Relaxed structures from a DFT study of Gd on C's site in C (Fd-3m)

They can include metastable forms and reference structures, such as a clean host or a free molecule. Learned potentials proposed many of the starting structures, and made any amorphous part.

A periodic cell (C127Gd, charge -1), relaxed in r2SCAN:
128
Lattice="7.1195 -7.1195 0 7.1195 0 7.1195 0 -7.1195 7.1195" pbc="T T T"
C 4.859 -3.967 1.327
C 3.146 -2.253 1.322
C 6.41 -5.503 1.616
C 1.582 -0.665 1.55
C 3.988 -4.889 2.229
C 2.228 -3.124 2.225
C 7.606 -8.49 2.259
C 5.734 -6.633 2.276
C 6.684 -7.555 3.116
C 8.452 -5.789 3.115
C 3.111 -4.007 3.112
C 6.684 -3.969 3.149
C 1.33 -2.251 3.139
C 4.897 -2.222 3.109
C 3.145 -0.435 3.14
C 4.859 -5.792 3.151
C 7.567 -10.234 4.002
C 5.789 -8.451 4.001
C 9.348 -8.457 4.012
C 4.002 -6.672 4.005
C 7.565 -6.673 4.008
C 2.228 -4.894 3.993
C 5.779 -4.889 4.018
C 4.003 -3.115 4.002
C 6.678 -9.345 4.892
C 4.898 -7.564 4.892
C 8.457 -7.565 4.896
C 3.146 -5.796 4.865
C 6.676 -5.783 4.897
C 10.237 -5.785 4.892
C 1.33 -3.978 4.865
C 4.897 -4.008 4.896
C 8.456 -4.005 4.892
C 6.685 -2.262 4.856
C 3.112 -2.224 4.894
C 4.859 -0.439 4.854
C 7.608 -11.978 5.745
C 2.271 -6.645 5.745
C 5.788 -10.236 5.786
C 9.348 -10.225 5.781
C 4.01 -8.454 5.783
C 7.565 -8.454 5.784
C 11.108 -8.461 5.777
C 5.787 -6.675 5.784
C 9.344 -6.674 5.783
C 4.016 -4.892 5.78
C 7.566 -4.896 5.784
C 5.779 -3.131 5.776
C 1.589 -5.561 6.45
C 6.411 -0.73 6.391
C 6.684 -11.121 6.682
C 4.898 -9.345 6.673
C 8.457 -9.341 6.672
C 3.127 -7.563 6.674
C 6.677 -7.565 6.673
C 10.231 -7.566 6.67
C 4.901 -5.785 6.672
C 8.457 -5.785 6.672
C 12.013 -5.794 6.681
C 3.147 -3.977 6.683
C 6.676 -4.009 6.67
C 10.237 -4.005 6.674
C 4.86 -2.263 6.68
C 8.453 -2.228 6.676
C 9.391 -11.977 7.533
C 12.856 -8.507 7.522
Gd 7.471 -13.787 7.554
C 5.735 -11.962 7.604
C 4.002 -10.232 7.566
C 7.565 -10.23 7.565
C 11.122 -10.237 7.558
C 2.27 -8.491 7.591
C 5.787 -8.454 7.562
C 9.344 -8.454 7.563
C 4.012 -6.675 7.563
C 7.565 -6.675 7.562
C 11.119 -6.675 7.562
C 5.787 -4.896 7.562
C 9.343 -4.896 7.562
C 7.566 -3.12 7.56
C 8.453 -11.122 8.448
C 12.013 -7.556 8.443
C 6.684 -2.229 8.443
C 6.676 -9.34 8.454
C 10.237 -9.345 8.451
C 4.902 -7.565 8.453
C 8.457 -7.565 8.452
C 3.126 -5.787 8.45
C 6.678 -5.785 8.452
C 10.23 -5.784 8.453
C 4.899 -4.005 8.451
C 8.458 -4.008 8.453
C 11.129 -12.016 9.341
C 5.779 -10.219 9.348
C 9.344 -10.234 9.341
C 12.908 -10.234 9.338
C 4.015 -8.457 9.345
C 7.566 -8.454 9.341
C 11.126 -8.453 9.34
C 5.787 -6.674 9.341
C 9.343 -6.676 9.341
C 7.565 -4.896 9.341
C 9.389 -13.825 9.379
C 7.536 -11.964 9.392
C 10.238 -11.126 10.231
C 8.457 -9.345 10.232
C 12.02 -9.342 10.229
C 6.676 -7.567 10.227
C 10.237 -7.564 10.232
C 4.898 -5.785 10.233
C 8.457 -5.785 10.228
C 6.679 -4.005 10.232
C 11.121 -13.798 11.119
C 9.344 -12.015 11.122
C 12.908 -12.017 11.123
C 7.56 -10.235 11.122
C 11.127 -10.234 11.122
C 5.78 -8.46 11.107
C 9.344 -8.454 11.122
C 7.566 -6.678 11.117
C 12.02 -11.127 12.015
C 10.237 -9.344 12.013
C 8.453 -7.561 12.009
C 6.685 -5.795 12.007
C 12.855 -13.837 12.848
C 11.126 -12.017 12.905
C 9.344 -10.236 12.903
C 7.537 -8.505 12.852

A periodic cell (C127Gd, charge +1), relaxed in r2SCAN:
128
Lattice="7.1195 -7.1195 0 7.1195 0 7.1195 0 -7.1195 7.1195" pbc="T T T"
C 3.153 -2.253 1.327
C 4.839 -3.935 1.355
C 1.581 -0.674 1.464
C 6.334 -5.384 1.711
C 7.604 -8.485 2.238
C 3.972 -4.871 2.247
C 2.23 -3.119 2.228
C 5.709 -6.605 2.317
C 6.686 -7.539 3.124
C 8.444 -5.783 3.119
C 3.104 -3.995 3.126
C 1.342 -2.24 3.14
C 4.892 -2.205 3.123
C 3.137 -0.443 3.137
C 4.837 -5.761 3.184
C 6.66 -3.937 3.179
C 7.57 -10.233 4.008
C 9.348 -8.451 4.015
C 5.794 -8.45 4.002
C 3.998 -6.672 4.018
C 7.567 -6.665 4.016
C 2.227 -4.892 4.006
C 5.769 -4.873 4.046
C 4.001 -3.105 4.014
C 6.686 -9.341 4.895
C 4.907 -7.562 4.894
C 8.461 -7.56 4.901
C 3.143 -5.793 4.876
C 6.677 -5.777 4.907
C 10.243 -5.785 4.896
C 1.338 -3.983 4.885
C 4.89 -3.997 4.914
C 8.465 -4.01 4.893
C 6.684 -2.261 4.858
C 3.114 -2.219 4.902
C 4.875 -0.446 4.875
C 2.279 -6.678 5.74
C 7.597 -12.002 5.766
C 5.794 -10.233 5.786
C 9.347 -10.224 5.79
C 4.024 -8.459 5.778
C 11.117 -8.453 5.786
C 7.569 -8.449 5.788
C 5.791 -6.673 5.789
C 9.349 -6.67 5.788
C 4.011 -4.892 5.79
C 7.572 -4.894 5.788
C 5.785 -3.124 5.785
C 6.535 -0.721 6.396
C 1.544 -5.661 6.485
C 6.684 -11.111 6.693
C 4.907 -9.343 6.674
C 8.46 -9.335 6.678
C 3.146 -7.574 6.664
C 6.682 -7.56 6.677
C 10.236 -7.56 6.677
C 4.905 -5.783 6.676
C 8.462 -5.783 6.677
C 12.019 -5.783 6.701
C 3.135 -3.982 6.681
C 6.682 -4.009 6.674
C 10.246 -4.009 6.675
C 8.479 -2.253 6.662
C 4.872 -2.247 6.674
C 9.374 -12.003 7.542
C 12.896 -8.496 7.531
C 5.714 -11.918 7.619
C 4.002 -10.223 7.564
C 7.567 -10.22 7.571
C 11.127 -10.233 7.566
C 2.293 -8.513 7.554
C 5.791 -8.448 7.565
C 9.349 -8.449 7.568
C 4.019 -6.678 7.559
C 7.57 -6.671 7.566
C 11.12 -6.665 7.571
C 5.792 -4.895 7.566
C 9.349 -4.894 7.565
C 7.579 -3.125 7.557
Gd 7.328 -13.722 7.719
C 3.13 -5.791 8.444
C 6.697 -2.237 8.442
C 8.449 -11.112 8.456
C 6.677 -9.329 8.461
C 10.243 -9.339 8.453
C 4.905 -7.562 8.455
C 8.462 -7.56 8.456
C 12.015 -7.536 8.453
C 6.683 -5.783 8.455
C 10.231 -5.776 8.462
C 4.904 -4.005 8.453
C 8.463 -4.008 8.456
C 9.377 -13.817 9.347
C 11.132 -12.016 9.341
C 9.352 -10.232 9.342
C 12.914 -10.235 9.341
C 4.015 -8.451 9.346
C 7.572 -8.448 9.344
C 11.136 -8.45 9.343
C 5.792 -6.672 9.343
C 9.348 -6.672 9.345
C 7.571 -4.895 9.344
C 7.534 -11.923 9.426
C 5.77 -10.19 9.364
C 10.244 -11.126 10.229
C 8.465 -9.342 10.229
C 12.03 -9.341 10.229
C 6.682 -7.562 10.231
C 10.245 -7.561 10.231
C 4.904 -5.784 10.233
C 8.462 -5.783 10.233
C 6.686 -4.005 10.234
C 11.128 -13.791 11.125
C 9.352 -12.015 11.12
C 12.914 -12.016 11.124
C 7.575 -10.225 11.131
C 11.137 -10.237 11.119
C 5.787 -8.453 11.115
C 9.361 -8.46 11.111
C 7.578 -6.679 11.117
C 12.03 -11.127 12.015
C 10.251 -9.35 12.007
C 8.477 -7.574 11.991
C 6.696 -5.793 12.006
C 7.594 -8.522 12.835
C 12.903 -13.822 12.868
C 11.137 -12.015 12.905
C 9.362 -10.25 12.895

A periodic cell (C127Gd, charge +1, atomic moments summing to 1.7 μB), relaxed in r2SCAN:
128
Lattice="7.1195 -7.1195 0 7.1195 0 7.1195 0 -7.1195 7.1195" pbc="T T T"
C 4.86 -3.959 1.345
C 3.146 -2.248 1.336
C 1.578 -0.643 1.538
C 6.43 -5.453 1.659
C 3.989 -4.882 2.237
C 2.231 -3.121 2.229
C 7.594 -8.479 2.256
C 5.745 -6.628 2.29
C 6.69 -7.545 3.13
C 8.46 -5.776 3.133
C 3.114 -4 3.12
C 1.345 -2.245 3.142
C 4.897 -2.217 3.113
C 3.146 -0.438 3.145
C 4.86 -5.772 3.16
C 6.683 -3.953 3.166
C 7.567 -10.231 4.008
C 9.35 -8.451 4.018
C 5.791 -8.448 4.009
C 4.004 -6.669 4.013
C 7.573 -6.664 4.019
C 2.229 -4.891 4.001
C 5.782 -4.881 4.03
C 4.005 -3.111 4.009
C 6.681 -2.269 4.85
C 6.684 -9.339 4.9
C 4.903 -7.559 4.899
C 8.462 -7.56 4.904
C 3.143 -5.785 4.874
C 6.68 -5.777 4.906
C 10.244 -5.782 4.9
C 1.343 -3.978 4.876
C 4.895 -4.006 4.903
C 8.464 -4.002 4.899
C 3.113 -2.223 4.898
C 4.86 -0.45 4.856
C 7.592 -11.985 5.763
C 5.791 -10.228 5.791
C 9.349 -10.223 5.789
C 4.015 -8.45 5.788
C 11.108 -8.46 5.779
C 7.569 -8.448 5.791
C 2.265 -6.66 5.758
C 5.791 -6.671 5.79
C 9.349 -6.669 5.79
C 4.014 -4.89 5.789
C 7.572 -4.892 5.789
C 5.781 -3.134 5.778
C 6.429 -0.765 6.352
C 1.559 -5.592 6.494
C 6.689 -11.109 6.691
C 4.903 -9.339 6.68
C 8.462 -9.335 6.679
C 3.133 -7.558 6.68
C 6.682 -7.559 6.679
C 10.234 -7.563 6.676
C 4.904 -5.781 6.678
C 8.461 -5.781 6.678
C 12.017 -5.793 6.69
C 3.144 -3.976 6.683
C 6.68 -4.009 6.675
C 10.244 -4.003 6.679
C 4.859 -2.264 6.669
C 8.46 -2.235 6.675
C 12.862 -8.515 7.524
Gd 7.343 -13.8 7.581
C 9.386 -11.978 7.559
C 5.746 -11.947 7.607
C 4.005 -10.226 7.569
C 7.572 -10.22 7.574
C 11.125 -10.235 7.567
C 2.27 -8.483 7.577
C 5.791 -8.448 7.567
C 9.348 -8.448 7.569
C 4.017 -6.67 7.568
C 7.571 -6.67 7.568
C 11.12 -6.67 7.567
C 5.791 -4.893 7.568
C 9.349 -4.892 7.566
C 7.572 -3.121 7.562
C 12.015 -7.548 8.445
C 6.689 -2.232 8.442
C 8.461 -11.104 8.462
C 6.68 -9.332 8.461
C 10.244 -9.338 8.456
C 4.905 -7.56 8.458
C 8.461 -7.559 8.457
C 3.134 -5.781 8.456
C 6.682 -5.782 8.457
C 10.234 -5.779 8.46
C 4.904 -4.002 8.456
C 8.462 -4.007 8.457
C 11.135 -12.009 9.348
C 9.355 -10.223 9.35
C 12.912 -10.231 9.345
C 4.016 -8.451 9.349
C 7.572 -8.449 9.346
C 11.134 -8.449 9.346
C 5.791 -6.67 9.346
C 9.349 -6.672 9.346
C 7.569 -4.893 9.346
C 9.389 -13.798 9.379
C 7.563 -11.937 9.418
C 5.782 -10.209 9.357
C 10.246 -11.119 10.238
C 8.464 -9.339 10.237
C 12.028 -9.338 10.235
C 6.68 -7.563 10.229
C 10.243 -7.559 10.236
C 4.903 -5.782 10.237
C 8.461 -5.782 10.233
C 6.684 -4.002 10.236
C 11.125 -13.79 11.123
C 9.355 -12.008 11.134
C 12.911 -12.013 11.127
C 7.572 -10.23 11.128
C 11.134 -10.23 11.127
C 5.781 -8.46 11.105
C 9.354 -8.451 11.123
C 7.572 -6.676 11.118
C 12.028 -11.122 12.02
C 10.245 -9.341 12.017
C 8.46 -7.564 12.004
C 6.689 -5.794 12.007
C 12.865 -13.83 12.844
C 7.562 -8.523 12.834
C 11.135 -12.011 12.909
C 9.354 -10.235 12.906

A periodic cell (C127Gd, charge +3, atomic moments summing to 1.7 μB), relaxed in r2SCAN:
128
Lattice="7.1195 -7.1195 0 7.1195 0 7.1195 0 -7.1195 7.1195" pbc="T T T"
C 3.138 -2.249 1.337
C 4.851 -3.956 1.357
C 1.582 -0.654 1.54
C 6.448 -5.424 1.692
C 7.578 -8.478 2.246
C 3.982 -4.882 2.235
C 2.224 -3.123 2.224
C 5.755 -6.626 2.294
C 6.688 -7.547 3.133
C 8.458 -5.773 3.14
C 3.104 -4.003 3.115
C 1.34 -2.25 3.137
C 4.884 -2.219 3.106
C 3.137 -0.45 3.136
C 4.852 -5.759 3.161
C 6.659 -3.946 3.171
C 7.56 -10.235 4.003
C 5.788 -8.453 4.006
C 9.343 -8.456 4.01
C 4.001 -6.68 4.009
C 7.571 -6.667 4.02
C 2.223 -4.894 3.995
C 5.774 -4.883 4.034
C 3.998 -3.115 4.002
C 6.658 -2.285 4.833
C 4.851 -0.471 4.843
C 6.682 -9.341 4.896
C 4.902 -7.563 4.896
C 8.459 -7.563 4.901
C 3.137 -5.781 4.869
C 6.676 -5.781 4.905
C 10.244 -5.787 4.899
C 1.339 -3.981 4.868
C 4.884 -4.012 4.899
C 8.463 -4.009 4.897
C 3.104 -2.228 4.889
C 7.578 -11.991 5.759
C 5.788 -10.231 5.784
C 9.343 -10.227 5.781
C 4.014 -8.457 5.78
C 7.567 -8.451 5.786
C 11.101 -8.468 5.769
C 2.254 -6.684 5.76
C 5.788 -6.675 5.787
C 9.347 -6.674 5.786
C 4.009 -4.898 5.785
C 7.57 -4.899 5.786
C 5.774 -3.147 5.77
C 6.445 -0.808 6.31
C 1.582 -5.575 6.466
C 4.85 -2.275 6.647
C 6.688 -11.103 6.69
C 4.902 -9.341 6.674
C 8.459 -9.336 6.674
C 3.134 -7.565 6.673
C 6.679 -7.563 6.674
C 10.231 -7.567 6.669
C 4.902 -5.787 6.674
C 8.459 -5.787 6.674
C 12.015 -5.802 6.689
C 3.137 -3.981 6.668
C 6.676 -4.018 6.668
C 10.244 -4.011 6.675
C 8.458 -2.252 6.66
C 12.872 -8.528 7.512
Gd 7.259 -13.788 7.568
C 9.375 -11.99 7.572
C 5.754 -11.942 7.611
C 4.001 -10.228 7.558
C 7.571 -10.217 7.571
C 11.12 -10.241 7.566
C 2.255 -8.479 7.553
C 5.788 -8.45 7.562
C 9.347 -8.451 7.563
C 4.015 -6.675 7.562
C 7.568 -6.675 7.562
C 11.118 -6.675 7.562
C 5.788 -4.899 7.562
C 9.348 -4.898 7.561
C 7.571 -3.132 7.554
C 10.244 -9.338 8.45
C 12.015 -7.548 8.435
C 6.679 -5.787 8.45
C 4.902 -4.008 8.45
C 8.459 -4.013 8.45
C 6.688 -2.246 8.434
C 8.458 -11.097 8.464
C 6.676 -9.332 8.456
C 4.902 -7.563 8.451
C 8.459 -7.563 8.45
C 3.135 -5.785 8.452
C 10.231 -5.782 8.455
C 11.133 -12.011 9.345
C 9.36 -10.223 9.347
C 12.907 -10.238 9.34
C 4.009 -8.452 9.339
C 7.57 -8.451 9.338
C 11.139 -8.453 9.341
C 5.788 -6.674 9.337
C 9.347 -6.676 9.338
C 7.567 -4.899 9.338
C 9.374 -13.784 9.365
C 7.579 -11.924 9.432
C 5.774 -10.203 9.354
C 10.246 -11.122 10.234
C 8.463 -9.34 10.228
C 12.028 -9.342 10.23
C 6.676 -7.568 10.219
C 10.244 -7.562 10.226
C 4.902 -5.787 10.229
C 8.459 -5.787 10.224
C 6.682 -4.008 10.228
C 11.12 -13.789 11.115
C 9.359 -12.01 11.133
C 12.907 -12.016 11.118
C 7.58 -10.235 11.121
C 11.135 -10.234 11.122
C 5.774 -8.467 11.09
C 9.359 -8.459 11.111
C 7.571 -6.683 11.105
C 12.028 -11.127 12.014
C 10.246 -9.347 12.01
C 8.457 -7.577 11.985
C 6.688 -5.803 11.992
C 12.872 -13.844 12.829
C 7.577 -8.546 12.811
C 11.139 -12.016 12.903
C 9.359 -10.245 12.897

A periodic cell (C127Gd, atomic moments summing to 0.9 μB), relaxed in r2SCAN:
128
Lattice="7.1195 -7.1195 0 7.1195 0 7.1195 0 -7.1195 7.1195" pbc="T T T"
C 4.853 -3.958 1.338
C 3.141 -2.247 1.322
C 1.559 -0.61 1.493
C 6.407 -5.441 1.674
C 7.607 -8.475 2.242
C 3.983 -4.884 2.233
C 2.226 -3.12 2.222
C 5.737 -6.628 2.291
C 6.689 -7.551 3.12
C 8.462 -5.782 3.122
C 3.106 -4.003 3.114
C 1.332 -2.243 3.13
C 4.891 -2.22 3.107
C 3.14 -0.434 3.133
C 4.854 -5.779 3.159
C 6.681 -3.957 3.161
C 7.57 -10.234 4.002
C 5.792 -8.451 4.002
C 9.345 -8.454 4.006
C 4.001 -6.673 4.01
C 7.571 -6.668 4.01
C 2.226 -4.896 3.999
C 5.778 -4.885 4.026
C 4 -3.115 4.002
C 6.681 -2.274 4.844
C 4.853 -0.451 4.846
C 6.684 -9.344 4.893
C 4.903 -7.564 4.893
C 8.459 -7.564 4.895
C 3.14 -5.796 4.872
C 6.678 -5.782 4.899
C 10.241 -5.786 4.894
C 1.332 -3.987 4.875
C 4.891 -4.011 4.898
C 8.463 -4.007 4.894
C 3.106 -2.227 4.89
C 7.607 -11.994 5.763
C 5.792 -10.235 5.786
C 9.346 -10.23 5.783
C 4.016 -8.455 5.782
C 7.568 -8.452 5.784
C 11.102 -8.466 5.771
C 2.269 -6.658 5.756
C 5.79 -6.675 5.785
C 9.345 -6.674 5.783
C 4.011 -4.896 5.784
C 7.569 -4.897 5.784
C 5.777 -3.139 5.772
C 6.405 -0.791 6.33
C 1.561 -5.618 6.511
C 6.688 -11.116 6.687
C 4.903 -9.344 6.673
C 8.459 -9.341 6.673
C 3.134 -7.567 6.671
C 6.68 -7.564 6.673
C 10.23 -7.568 6.669
C 4.903 -5.786 6.673
C 8.459 -5.785 6.672
C 12.011 -5.797 6.684
C 3.141 -3.983 6.684
C 6.678 -4.012 6.669
C 10.241 -4.007 6.674
C 4.853 -2.272 6.666
C 8.462 -2.236 6.669
C 9.39 -11.985 7.546
C 12.855 -8.524 7.516
Gd 7.273 -13.792 7.56
C 5.736 -11.945 7.608
C 4.002 -10.228 7.564
C 7.57 -10.227 7.569
C 11.121 -10.241 7.56
C 2.27 -8.483 7.579
C 5.79 -8.452 7.562
C 9.345 -8.454 7.563
C 4.015 -6.675 7.562
C 7.568 -6.675 7.562
C 11.115 -6.675 7.562
C 5.79 -4.898 7.562
C 9.345 -4.896 7.561
C 7.57 -3.123 7.556
C 12.011 -7.553 8.44
C 6.688 -2.233 8.438
C 8.462 -11.113 8.455
C 6.678 -9.337 8.455
C 10.242 -9.343 8.45
C 4.903 -7.564 8.451
C 8.459 -7.564 8.452
C 3.134 -5.782 8.454
C 6.68 -5.786 8.451
C 10.23 -5.782 8.455
C 4.903 -4.005 8.451
C 8.459 -4.008 8.451
C 11.136 -12.014 9.343
C 9.353 -10.229 9.343
C 12.912 -10.234 9.339
C 4.011 -8.454 9.341
C 7.569 -8.453 9.341
C 11.131 -8.453 9.34
C 5.79 -6.675 9.339
C 9.345 -6.676 9.341
C 7.568 -4.897 9.34
C 9.388 -13.811 9.368
C 7.561 -11.943 9.413
C 5.777 -10.211 9.352
C 10.245 -11.124 10.232
C 8.463 -9.342 10.231
C 12.026 -9.342 10.229
C 6.678 -7.568 10.225
C 10.241 -7.563 10.231
C 4.903 -5.786 10.232
C 8.459 -5.786 10.229
C 6.684 -4.006 10.232
C 11.12 -13.796 11.115
C 9.353 -12.013 11.126
C 12.912 -12.018 11.123
C 7.571 -10.235 11.122
C 11.133 -10.235 11.122
C 5.777 -8.465 11.098
C 9.353 -8.456 11.118
C 7.57 -6.682 11.115
C 12.026 -11.127 12.015
C 10.245 -9.345 12.012
C 8.461 -7.567 12.003
C 6.688 -5.8 12.004
C 12.855 -13.842 12.832
C 7.56 -8.526 12.831
C 11.131 -12.016 12.903
C 9.353 -10.24 12.901

A periodic cell (C127Gd, charge +2, atomic moments summing to 0.8 μB), relaxed in r2SCAN:
128
Lattice="7.1195 -7.1195 0 7.1195 0 7.1195 0 -7.1195 7.1195" pbc="T T T"
C 3.142 -2.243 1.332
C 4.857 -3.951 1.356
C 1.556 -0.618 1.504
C 6.452 -5.412 1.697
C 7.593 -8.471 2.244
C 3.987 -4.876 2.237
C 2.229 -3.116 2.224
C 5.757 -6.618 2.296
C 6.695 -7.542 3.131
C 8.468 -5.77 3.138
C 3.109 -3.997 3.118
C 1.344 -2.24 3.134
C 4.89 -2.213 3.108
C 3.14 -0.438 3.137
C 4.857 -5.757 3.162
C 6.668 -3.942 3.172
C 7.569 -10.229 4.005
C 5.795 -8.446 4.006
C 9.348 -8.449 4.01
C 4.006 -6.671 4.011
C 7.577 -6.661 4.019
C 2.228 -4.891 3.999
C 5.779 -4.877 4.035
C 4.002 -3.11 4.005
C 6.668 -2.277 4.837
C 4.858 -0.462 4.848
C 6.688 -9.336 4.897
C 4.908 -7.558 4.896
C 8.465 -7.558 4.901
C 3.14 -5.782 4.873
C 6.682 -5.776 4.906
C 10.25 -5.782 4.9
C 1.344 -3.98 4.875
C 4.889 -4.007 4.901
C 8.47 -4.005 4.898
C 3.109 -2.223 4.892
C 7.592 -11.988 5.765
C 5.795 -10.226 5.787
C 9.348 -10.223 5.786
C 4.019 -8.45 5.783
C 11.107 -8.462 5.772
C 7.572 -8.445 5.787
C 2.263 -6.669 5.761
C 5.794 -6.67 5.788
C 9.352 -6.668 5.787
C 4.011 -4.892 5.787
C 7.575 -4.893 5.787
C 5.779 -3.141 5.772
C 6.454 -0.806 6.312
C 1.553 -5.604 6.505
C 6.693 -11.101 6.691
C 4.907 -9.337 6.676
C 8.464 -9.332 6.676
C 3.137 -7.56 6.675
C 6.685 -7.558 6.676
C 10.236 -7.562 6.671
C 4.906 -5.781 6.675
C 8.465 -5.781 6.676
C 12.019 -5.795 6.691
C 3.141 -3.977 6.677
C 6.682 -4.011 6.671
C 10.25 -4.006 6.676
C 4.856 -2.269 6.653
C 8.47 -2.246 6.664
C 12.876 -8.523 7.514
Gd 7.24 -13.79 7.567
C 9.386 -11.98 7.564
C 5.756 -11.935 7.614
C 4.007 -10.224 7.563
C 7.577 -10.214 7.573
C 11.126 -10.235 7.566
C 2.267 -8.479 7.564
C 5.793 -8.445 7.564
C 9.352 -8.446 7.565
C 4.019 -6.67 7.564
C 7.573 -6.669 7.564
C 11.122 -6.669 7.564
C 5.793 -4.894 7.564
C 9.353 -4.892 7.563
C 7.577 -3.126 7.555
C 12.018 -7.543 8.437
C 6.694 -2.238 8.437
C 8.47 -11.093 8.464
C 6.682 -9.328 8.458
C 10.249 -9.333 8.452
C 4.905 -7.558 8.453
C 8.464 -7.558 8.453
C 3.137 -5.779 8.453
C 6.684 -5.782 8.453
C 10.236 -5.776 8.457
C 4.908 -4.002 8.452
C 8.465 -4.007 8.453
C 11.139 -12.008 9.345
C 9.365 -10.218 9.348
C 12.915 -10.232 9.341
C 4.012 -8.447 9.342
C 7.575 -8.446 9.341
C 11.143 -8.447 9.342
C 5.793 -6.67 9.34
C 9.352 -6.67 9.341
C 7.572 -4.893 9.341
C 9.383 -13.79 9.367
C 7.587 -11.92 9.431
C 5.779 -10.198 9.356
C 10.253 -11.117 10.236
C 8.47 -9.334 10.23
C 12.034 -9.336 10.231
C 6.682 -7.562 10.223
C 10.249 -7.557 10.228
C 4.908 -5.781 10.232
C 8.464 -5.781 10.227
C 6.688 -4.002 10.232
C 11.127 -13.787 11.118
C 9.365 -12.006 11.133
C 12.915 -12.012 11.122
C 7.585 -10.229 11.124
C 11.142 -10.229 11.124
C 5.779 -8.461 11.094
C 9.364 -8.452 11.114
C 7.577 -6.678 11.11
C 12.034 -11.122 12.017
C 10.253 -9.341 12.012
C 8.468 -7.569 11.991
C 6.694 -5.796 11.998
C 12.879 -13.839 12.833
C 7.588 -8.538 12.817
C 11.143 -12.011 12.906
C 9.365 -10.241 12.9

A periodic cell (C127Gd, charge +2, atomic moments summing to 2.6 μB), relaxed in r2SCAN:
128
Lattice="7.1195 -7.1195 0 7.1195 0 7.1195 0 -7.1195 7.1195" pbc="T T T"
C 4.862 -3.958 1.344
C 3.152 -2.25 1.339
C 6.416 -5.465 1.642
C 1.61 -0.683 1.575
C 3.992 -4.882 2.232
C 2.234 -3.123 2.228
C 7.587 -8.486 2.26
C 5.747 -6.638 2.278
C 6.69 -7.546 3.128
C 8.457 -5.779 3.131
C 3.118 -4 3.115
C 1.35 -2.25 3.145
C 4.9 -2.218 3.112
C 3.152 -0.445 3.144
C 4.864 -5.768 3.155
C 6.679 -3.954 3.16
C 7.565 -10.229 4.005
C 9.354 -8.452 4.018
C 5.791 -8.449 4.006
C 4.006 -6.672 4.009
C 7.572 -6.666 4.018
C 2.233 -4.887 3.993
C 5.784 -4.88 4.025
C 4.008 -3.11 4.005
C 6.678 -2.265 4.849
C 6.684 -9.337 4.896
C 4.905 -7.557 4.895
C 8.464 -7.56 4.902
C 3.15 -5.776 4.867
C 6.681 -5.776 4.903
C 10.243 -5.781 4.896
C 1.348 -3.971 4.866
C 4.9 -4.003 4.898
C 8.463 -4.002 4.896
C 3.118 -2.221 4.895
C 4.863 -0.45 4.853
C 7.584 -11.974 5.75
C 5.79 -10.226 5.784
C 9.352 -10.218 5.782
C 4.017 -8.451 5.782
C 11.111 -8.457 5.777
C 7.57 -8.446 5.787
C 2.267 -6.664 5.753
C 5.793 -6.67 5.787
C 9.35 -6.668 5.787
C 4.021 -4.887 5.782
C 7.572 -4.892 5.787
C 5.784 -3.13 5.775
C 1.596 -5.546 6.444
C 6.416 -0.75 6.362
C 6.688 -11.104 6.686
C 4.905 -9.337 6.676
C 8.463 -9.332 6.674
C 3.139 -7.557 6.677
C 6.683 -7.558 6.676
C 10.235 -7.561 6.673
C 4.908 -5.779 6.674
C 8.462 -5.78 6.675
C 12.014 -5.788 6.683
C 3.15 -3.972 6.671
C 6.68 -4.008 6.671
C 10.243 -4.002 6.676
C 4.863 -2.261 6.664
C 8.457 -2.236 6.673
C 12.865 -8.504 7.534
Gd 7.431 -13.799 7.575
C 5.745 -11.952 7.593
C 9.387 -11.975 7.559
C 4.006 -10.225 7.562
C 7.571 -10.216 7.567
C 11.126 -10.234 7.566
C 2.272 -8.485 7.57
C 5.793 -8.447 7.563
C 9.35 -8.447 7.565
C 4.022 -6.67 7.564
C 7.572 -6.669 7.564
C 11.121 -6.669 7.564
C 5.793 -4.893 7.565
C 9.35 -4.892 7.562
C 7.572 -3.123 7.561
C 12.014 -7.55 8.444
C 6.689 -2.234 8.441
C 8.457 -11.102 8.455
C 6.68 -9.33 8.457
C 10.243 -9.337 8.452
C 4.908 -7.56 8.455
C 8.462 -7.558 8.453
C 3.139 -5.782 8.451
C 6.683 -5.781 8.453
C 10.236 -5.778 8.456
C 4.905 -4.001 8.452
C 8.464 -4.007 8.454
C 11.137 -12.007 9.346
C 9.354 -10.223 9.347
C 12.911 -10.231 9.344
C 4.023 -8.453 9.347
C 7.572 -8.446 9.341
C 11.132 -8.449 9.344
C 5.793 -6.669 9.341
C 9.35 -6.67 9.341
C 7.57 -4.892 9.341
C 9.39 -13.795 9.379
C 7.561 -11.945 9.407
C 5.784 -10.209 9.353
C 10.244 -11.119 10.233
C 8.462 -9.336 10.232
C 12.026 -9.338 10.232
C 6.68 -7.562 10.226
C 10.243 -7.557 10.232
C 4.905 -5.781 10.233
C 8.463 -5.779 10.227
C 6.685 -4.002 10.232
C 11.126 -13.786 11.119
C 9.355 -12.006 11.129
C 12.91 -12.009 11.122
C 7.575 -10.229 11.124
C 11.132 -10.228 11.124
C 5.784 -8.458 11.104
C 9.354 -8.451 11.118
C 7.571 -6.673 11.111
C 12.025 -11.12 12.015
C 10.244 -9.339 12.014
C 8.457 -7.56 11.997
C 6.688 -5.791 12
C 12.866 -13.817 12.848
C 7.561 -8.512 12.84
C 11.132 -12.008 12.903
C 9.354 -10.235 12.901
